La2RuIrP2O2 (P-4m2)

The starting structure is a calculated one from the Open Quantum Materials Database.

Method
Our DFT code relaxed the cell in r2SCAN, with our DFT code's soft PAW datasets, plane waves to 500 eV, Gaussian smearing of 0.1 eV. A copy was also relaxed with PBEsol (our DFT code).

Computing times, on virtual CPUs of a shared AMD EPYC server
Method | k-points | One run
r2SCAN (our DFT code) | 9×9×4 | 80 s on 1 CPU
PBEsol (our DFT code) | 9×9×4 | 34 s on 1 CPU
r2SCAN+rVV10 (VASP) | 9×9×4 | not given
HSE06 (our DFT code) | 7×7×3 | 72 s on 2 CPUs
HISS+SOC (our DFT code) | 7×7×3 | 3.7 min on 8 CPUs
PBEsol+DMFT (w2dynamics) | 8×8×4 | not given
One run is the wall time to compute the 8-atom cell from scratch, at fixed geometry with those k-points, plus any analysis of its bands, orbitals and charges, which differs between methods. DMFT's k-points and times are for primitive cells, which can have fewer atoms, and one run covers its bands and all the iterations of its loop.

The formation energy's elemental references include orthorhombic P. The resistivity is only the part that phonons cause in a perfect, ordered crystal, by the Boltzmann equation with harmonic phonons and no thermal expansion. In tests, half of 74 compounds measured 1.1 to 2 times r2SCAN's value, or 1.2 to 2.1 times PBEsol's, in part from their defects. A quarter measured more, carbides often several times as much, and a few about a third less than was computed. Oxides are less sure: in IrO₂, both functionals give only about a quarter of a clean crystal's value. Spin-orbit coupling is left out, and can matter with Ir: in tests with Ta, W, Re, Ir and Pt, leaving it out put the resistivity 4 to 36% low. The mean over directions is the inverse of the mean conductivity, and is near a polycrystal's value.

Properties
Property | r2SCAN | PBEsol
Formation energy (eV/atom) | −2.260 | −2.106
Volume per atom (Å³) | 17.39 | 16.88
Resistivity from phonons at 300 K (mean over directions), in μΩ cm | 23.5 | 24.4
Bulk modulus (GPa) | n/a | 122

It has no band gap in r2SCAN. It has none in HSE06 or HISS+SOC either. Dynamical mean-field theory (PBEsol+DMFT in w2dynamics; U = 4.8 eV and J = 0.62 eV on Ru d; a static U of 8 eV on O p and 2 eV on P p; no 4f states) describes the paramagnet at 600 K. Such results depend on U and J, and some true Mott insulators stay metals. The paramagnet is a Fermi liquid. It has a mass enhancement of 1.0 and no large unscreened d moment.

Stability
At 0 K, r2SCAN finds no imaginary vibration in a supercell of 144 atoms.

Structure
The crystal is tetragonal (P-4m2). Its primitive cell in fractional coordinates:
a, b, c = 4.028, 4.028, 8.573 Å; α, β, γ = 90°, 90°, 90°
O 0.5 0.5 0.5
O 0 0 0.5
P 0 0.5 0.8605
P 0.5 0 0.1395
Ru 0 0 0
La 0 0.5 0.3552
La 0.5 0 0.6448
Ir 0.5 0.5 0